Relaxed structures: Cs2PdI6

Films of Cs2PdI6 with (100) faces were cut to different thicknesses. Each has the bulk's composition, and bare surfaces. Indices refer to the conventional cell of the ordered crystal (I4/mmm). The in-plane lattice was held at the bulk's, and all atoms relaxed.

The (100) surface of Cs2PdI6 (I4/mmm), 4.4 Å film, relaxed in r2SCAN (VASP):
9
Lattice="9.1234 0 0 0 9.2167 0 0 0 16.7256" pbc="T T F"
I 2.666 4.608 6.486
I 6.457 4.608 6.486
I 4.562 1.416 8.363
Cs 0 2.499 8.363
Pd 4.562 4.608 8.363
Cs 0 6.718 8.363
I 4.562 7.801 8.363
I 2.666 4.608 10.24
I 6.457 4.608 10.24

The (100) surface of Cs2PdI6 (I4/mmm), 4.4 Å film, relaxed in PBEsol (VASP):
9
Lattice="8.8653 0 0 0 8.97 0 0 0 16.7256" pbc="T T F"
I 2.563 4.485 6.506
I 6.302 4.485 6.506
I 4.433 1.421 8.363
Cs 0 2.401 8.363
Pd 4.433 4.485 8.363
Cs 0 6.569 8.363
I 4.433 7.549 8.363
I 2.563 4.485 10.219
I 6.302 4.485 10.219

The (100) surface of Cs2PdI6 (I4/mmm), 8.9 Å film, relaxed in r2SCAN (VASP):
18
Lattice="9.1234 0 0 0 9.2167 0 0 0 21.1522" pbc="T T F"
I 2.664 4.608 6.497
I 6.459 4.608 6.497
I 4.562 1.419 8.08
I 4.562 7.798 8.08
Pd 4.562 4.608 8.351
Cs 0 2.416 8.49
Cs 0 6.801 8.49
I 2.69 4.608 10.245
I 6.434 4.608 10.245
I 1.872 0 10.907
I 7.251 0 10.907
Cs 4.562 2.193 12.662
Cs 4.562 7.024 12.662
Pd 0 0 12.801
I 0 3.19 13.072
I 0 6.027 13.072
I 1.898 0 14.655
I 7.226 0 14.655

The (100) surface of Cs2PdI6 (I4/mmm), 8.9 Å film, relaxed in PBEsol (VASP):
18
Lattice="8.8653 0 0 0 8.97 0 0 0 21.1522" pbc="T T F"
I 2.565 4.485 6.589
I 6.3 4.485 6.589
I 4.433 1.432 8.154
I 4.433 7.538 8.154
Pd 4.433 4.485 8.436
Cs 0 2.339 8.518
Cs 0 6.631 8.518
I 2.575 4.485 10.301
I 6.29 4.485 10.301
I 1.857 0 10.851
I 7.008 0 10.851
Cs 4.433 2.146 12.634
Cs 4.433 6.824 12.634
Pd 0 0 12.716
I 0 3.053 12.998
I 0 5.917 12.998
I 1.867 0 14.564
I 6.998 0 14.564

The (100) surface of Cs2PdI6 (I4/mmm), 13.3 Å film, relaxed in r2SCAN (VASP):
27
Lattice="9.1234 0 0 0 9.2167 0 0 0 25.5788" pbc="T T F"
I 2.656 4.608 6.399
I 6.467 4.608 6.399
I 4.562 1.419 8.058
I 4.562 7.797 8.058
Pd 4.562 4.608 8.247
Cs 0 2.414 8.413
Cs 0 6.803 8.413
I 2.704 4.608 10.145
I 6.419 4.608 10.145
I 1.881 0 10.915
I 7.242 0 10.915
Pd 0 0 12.789
Cs 4.562 2.308 12.789
I 0 3.182 12.789
I 0 6.035 12.789
Cs 4.562 6.909 12.789
I 1.881 0 14.664
I 7.242 0 14.664
I 2.704 4.608 15.434
I 6.419 4.608 15.434
Cs 0 2.414 17.166
Cs 0 6.803 17.166
Pd 4.562 4.608 17.332
I 4.562 1.419 17.521
I 4.562 7.797 17.521
I 2.656 4.608 19.18
I 6.467 4.608 19.18

The (100) surface of Cs2PdI6 (I4/mmm), 13.3 Å film, relaxed in PBEsol (VASP):
27
Lattice="8.8653 0 0 0 8.97 0 0 0 25.5788" pbc="T T F"
I 2.555 4.485 6.555
I 6.311 4.485 6.555
I 4.433 1.431 8.206
I 4.433 7.539 8.206
Pd 4.433 4.485 8.394
Cs 0 2.333 8.513
Cs 0 6.637 8.513
I 2.591 4.485 10.264
I 6.275 4.485 10.264
I 1.863 0 10.93
I 7.002 0 10.93
Pd 0 0 12.789
Cs 4.433 2.236 12.789
I 0 3.04 12.789
I 0 5.93 12.789
Cs 4.433 6.734 12.789
I 1.863 0 14.649
I 7.002 0 14.649
I 2.591 4.485 15.314
I 6.275 4.485 15.314
Cs 0 2.333 17.065
Cs 0 6.637 17.065
Pd 4.433 4.485 17.184
I 4.433 1.431 17.372
I 4.433 7.539 17.372
I 2.555 4.485 19.024
I 6.311 4.485 19.024

The (100) surface of Cs2PdI6 (I4/mmm), 17.7 Å film, relaxed in r2SCAN (VASP):
36
Lattice="9.1234 0 0 0 9.2167 0 0 0 30.0055" pbc="T T F"
I 2.658 4.608 6.345
I 6.465 4.608 6.345
I 4.562 1.42 7.956
I 4.562 7.797 7.956
Pd 4.562 4.608 8.195
Cs 0 2.411 8.344
Cs 0 6.806 8.344
I 2.699 4.608 10.091
I 6.424 4.608 10.091
I 1.891 0 10.815
I 7.233 0 10.815
Pd 0 0 12.684
Cs 4.562 2.307 12.721
Cs 4.562 6.909 12.721
I 0 3.181 12.767
I 0 6.036 12.767
I 1.869 0 14.562
I 7.255 0 14.562
I 2.693 4.608 15.443
I 6.43 4.608 15.443
I 4.562 1.428 17.238
I 4.562 7.789 17.238
Cs 0 2.301 17.285
Pd 4.562 4.608 17.322
Cs 0 6.916 17.285
I 2.671 4.608 19.191
I 6.452 4.608 19.191
I 1.862 0 19.915
I 7.261 0 19.915
Cs 4.562 2.197 21.662
Cs 4.562 7.019 21.662
Pd 0 0 21.81
I 0 3.188 22.049
I 0 6.028 22.049
I 1.904 0 23.661
I 7.22 0 23.661

The (100) surface of Cs2PdI6 (I4/mmm), 17.7 Å film, relaxed in PBEsol (VASP):
36
Lattice="8.8653 0 0 0 8.97 0 0 0 30.0055" pbc="T T F"
I 2.56 4.485 6.564
I 6.305 4.485 6.564
I 4.433 1.431 8.149
I 4.433 7.539 8.149
Pd 4.433 4.485 8.407
Cs 0 2.332 8.506
Cs 0 6.638 8.506
I 2.585 4.485 10.277
I 6.28 4.485 10.277
I 1.876 0 10.884
I 6.989 0 10.884
Pd 0 0 12.734
Cs 4.433 2.24 12.792
Cs 4.433 6.73 12.792
I 0 3.039 12.862
I 0 5.931 12.862
I 1.846 0 14.6
I 7.019 0 14.6
I 2.586 4.485 15.405
I 6.279 4.485 15.405
I 4.433 1.446 17.144
I 4.433 7.524 17.144
Cs 0 2.245 17.213
Cs 0 6.725 17.213
Pd 4.433 4.485 17.272
I 2.557 4.485 19.121
I 6.308 4.485 19.121
I 1.848 0 19.729
I 7.018 0 19.729
Cs 4.433 2.153 21.5
Cs 4.433 6.817 21.5
Pd 0 0 21.598
I 0 3.054 21.857
I 0 5.916 21.857
I 1.873 0 23.441
I 6.993 0 23.441
